Relaxed structures: CuAlO2

Biaxial strain was applied to CuAlO2 in the (0001) plane. Positive strain is tensile. Indices refer to the conventional cell of the ordered crystal (R-3m). The atoms and the rest of the lattice relaxed, so that the only stress is the imposed one.

CuAlO2 (R-3m), -2.4% biaxial strain in the (0001) plane, relaxed in PBE (VASP):
{"group": "R-3m", "cell": {"a": 2.813, "c": 17.245}, "sites": [["Al", "3b", 0, 0, 0.5], ["Cu", "3a", 0, 0, 0], ["O", "6c", 0, 0, 0.1094]]}

CuAlO2 (R-3m), -1.2% biaxial strain in the (0001) plane, relaxed in PBE (VASP):
{"group": "R-3m", "cell": {"a": 2.847, "c": 17.182}, "sites": [["Al", "3b", 0, 0, 0.5], ["Cu", "3a", 0, 0, 0], ["O", "6c", 0, 0, 0.1098]]}

CuAlO2 (R-3m), +1.2% biaxial strain in the (0001) plane, relaxed in PBE (VASP):
{"group": "R-3m", "cell": {"a": 2.917, "c": 17.054}, "sites": [["Al", "3b", 0, 0, 0.5], ["Cu", "3a", 0, 0, 0], ["O", "6c", 0, 0, 0.1104]]}

CuAlO2 (R-3m), +2.4% biaxial strain in the (0001) plane, relaxed in PBE (VASP):
{"group": "R-3m", "cell": {"a": 2.951, "c": 16.989}, "sites": [["Al", "3b", 0, 0, 0.5], ["Cu", "3a", 0, 0, 0], ["O", "6c", 0, 0, 0.1107]]}

CuAlO2 (R-3m), +2.4% biaxial strain in the (0001) plane, other dimensions held, relaxed in PBE (VASP):
{"group": "R-3m", "cell": {"a": 2.951, "c": 17.119}, "sites": [["Al", "3b", 0, 0, 0.5], ["Cu", "3a", 0, 0, 0], ["O", "6c", 0, 0, 0.1107]]}
